Relaxed structures: CoPtNi3Al3

One point defect at a time was put into CoPtNi3Al3: Al vacancy (site 2 of 3); Al-on-Ni antisite (site 2 of 3). The perfect cell has 24 atoms. Its lattice was held, and the atoms relaxed.

CoPtNi3Al3 (Pm), relaxed in r2SCAN+rVV10:
{"group": "Pm", "cell": {"a": 6.253, "b": 2.766, "c": 6.259, "beta": 118.98}, "sites": [["Al", "1b", 0.1256, 0.5, 0.3717], ["Al", "1b", 0.3931, 0.5, 0.1177], ["Al", "1b", 0.8559, 0.5, 0.6342], ["Co", "1a", 0.4744, 0, 0.474], ["Ni", "1a", 0.0326, 0, 0.0199], ["Ni", "1a", 0.2168, 0, 0.7233], ["Ni", "1a", 0.777, 0, 0.2821], ["Pt", "1b", 0.6246, 0.5, 0.8771]]}

A neutral Al vacancy (site 2 of 3) in CoPtNi3Al3 (Pm), 24-atom cell, relaxed in r2SCAN:
23
Lattice="3.182 0 5.3983 3.1878 0 -5.402 0 8.3231 0" pbc="T T T"
Ni 2.984 5.577 -2.769
Ni 2.984 8.295 -2.769
Ni 2.991 2.774 -2.733
Pt 4.776 1.353 -1.362
Pt 4.776 4.196 -1.362
Al 1.587 6.936 -1.352
Al 1.602 1.349 -1.318
Al 1.602 4.2 -1.318
Pt 4.768 6.936 -1.314
Ni 0.167 2.774 0.041
Co 3.032 2.774 -0.005
Co 3.028 5.6 0.022
Co 3.028 8.272 0.022
Ni 0.157 5.578 0.063
Ni 0.157 8.294 0.063
Al 4.749 1.347 1.194
Al 4.749 4.202 1.194
Al 1.625 1.386 1.484
Al 1.625 4.162 1.484
Al 1.607 6.936 1.524
Ni 3.382 5.585 2.648
Ni 3.382 8.287 2.648
Ni 3.381 2.774 2.687

A neutral Al vacancy (site 2 of 3) in CoPtNi3Al3 (Pm), 24-atom cell, relaxed in PBEsol:
23
Lattice="3.1775 0 5.3966 3.1822 0 -5.3996 0 8.299 0" pbc="T T T"
Ni 2.985 5.562 -2.767
Ni 2.985 8.269 -2.767
Ni 2.987 2.766 -2.733
Pt 4.765 1.351 -1.365
Pt 4.765 4.182 -1.365
Al 1.587 6.916 -1.353
Al 1.6 1.344 -1.315
Al 1.6 4.189 -1.315
Pt 4.758 6.916 -1.313
Ni 0.157 2.766 0.038
Co 3.035 2.766 -0.003
Co 3.037 5.586 0.025
Co 3.037 8.245 0.025
Ni 0.144 5.569 0.063
Ni 0.144 8.263 0.063
Al 4.744 1.335 1.191
Al 4.744 4.197 1.191
Al 1.619 1.382 1.484
Al 1.619 4.151 1.484
Al 1.604 6.916 1.524
Ni 3.372 5.57 2.649
Ni 3.372 8.262 2.649
Ni 3.376 2.766 2.688

A neutral Al vacancy (site 2 of 3) in CoPtNi3Al3 (Pm), 24-atom cell, relaxed in r2SCAN+rVV10:
23
Lattice="3.1735 0 5.3878 3.1791 0 -5.3914 0 8.2974 0" pbc="T T T"
Ni 2.976 5.563 -2.764
Ni 2.976 8.266 -2.764
Ni 2.984 2.766 -2.727
Pt 4.764 1.349 -1.361
Pt 4.764 4.183 -1.361
Al 1.596 1.344 -1.316
Al 1.596 4.188 -1.316
Al 1.582 6.914 -1.348
Pt 4.756 6.914 -1.31
Ni 0.164 2.766 0.041
Co 3.026 2.766 -0.006
Co 3.024 5.583 0.022
Co 3.024 8.246 0.022
Ni 0.152 5.563 0.065
Ni 0.152 8.266 0.065
Al 4.737 1.342 1.193
Al 4.737 4.189 1.193
Al 1.619 1.382 1.48
Al 1.619 4.15 1.48
Al 1.603 6.914 1.521
Ni 3.373 5.571 2.64
Ni 3.373 8.258 2.64
Ni 3.371 2.766 2.682

A neutral Al-on-Ni antisite (site 2 of 3) in CoPtNi3Al3 (Pm), 24-atom cell, relaxed in r2SCAN:
24
Lattice="3.182 0 5.3983 3.1878 0 -5.402 0 8.3231 0" pbc="T T T"
Ni 2.939 0 -2.835
Ni 2.97 2.808 -2.806
Ni 2.97 5.516 -2.806
Pt 4.686 1.401 -1.405
Pt 4.749 4.162 -1.388
Pt 4.686 6.922 -1.405
Al 1.803 1.41 -1.267
Al 1.654 4.162 -1.332
Al 1.803 6.914 -1.267
Ni 0.201 0 -0.064
Ni 0.163 2.799 -0.042
Ni 0.163 5.525 -0.042
Co 3.043 2.815 0.126
Co 3.043 5.508 0.126
Co 3.025 0 0.27
Al 4.825 1.419 1.132
Al 4.825 6.904 1.132
Al 4.739 4.162 1.211
Al 1.486 1.455 1.436
Al 1.486 6.868 1.436
Al 1.608 4.162 1.502
Ni 3.403 2.698 2.732
Ni 3.403 5.625 2.732
Al 3.211 0 2.786

A neutral Al-on-Ni antisite (site 2 of 3) in CoPtNi3Al3 (Pm), 24-atom cell, relaxed in PBEsol:
24
Lattice="3.1775 0 5.3966 3.1822 0 -5.3996 0 8.299 0" pbc="T T T"
Ni 2.94 0 -2.842
Ni 2.965 2.8 -2.81
Ni 2.965 5.499 -2.81
Pt 4.67 1.399 -1.401
Pt 4.735 4.15 -1.387
Pt 4.67 6.9 -1.401
Al 1.812 1.404 -1.265
Al 1.656 4.15 -1.331
Al 1.812 6.895 -1.265
Ni 0.199 0 -0.071
Ni 0.157 2.79 -0.051
Ni 0.157 5.509 -0.051
Co 3.041 2.81 0.133
Co 3.041 5.489 0.133
Co 3.023 0 0.282
Al 4.819 1.416 1.127
Al 4.819 6.883 1.127
Al 4.734 4.15 1.207
Al 1.481 1.453 1.437
Al 1.481 6.846 1.437
Al 1.604 4.15 1.505
Ni 3.397 2.688 2.738
Ni 3.397 5.611 2.738
Al 3.205 0 2.792

A neutral Al-on-Ni antisite (site 2 of 3) in CoPtNi3Al3 (Pm), 24-atom cell, relaxed in r2SCAN+rVV10:
24
Lattice="3.1735 0 5.3878 3.1791 0 -5.3914 0 8.2974 0" pbc="T T T"
Ni 2.933 0 -2.825
Ni 2.964 2.799 -2.798
Ni 2.964 5.498 -2.798
Pt 4.675 1.397 -1.401
Pt 4.737 4.149 -1.385
Pt 4.675 6.9 -1.401
Al 1.793 1.406 -1.265
Al 1.648 4.149 -1.329
Al 1.793 6.892 -1.265
Ni 0.198 0 -0.062
Ni 0.161 2.79 -0.04
Ni 0.161 5.507 -0.04
Co 3.036 2.806 0.122
Co 3.036 5.492 0.122
Co 3.018 0 0.263
Al 4.812 1.415 1.132
Al 4.812 6.883 1.132
Al 4.727 4.149 1.209
Al 1.483 1.45 1.433
Al 1.483 6.847 1.433
Al 1.604 4.149 1.498
Ni 3.392 2.692 2.726
Ni 3.392 5.605 2.726
Al 3.204 0 2.778
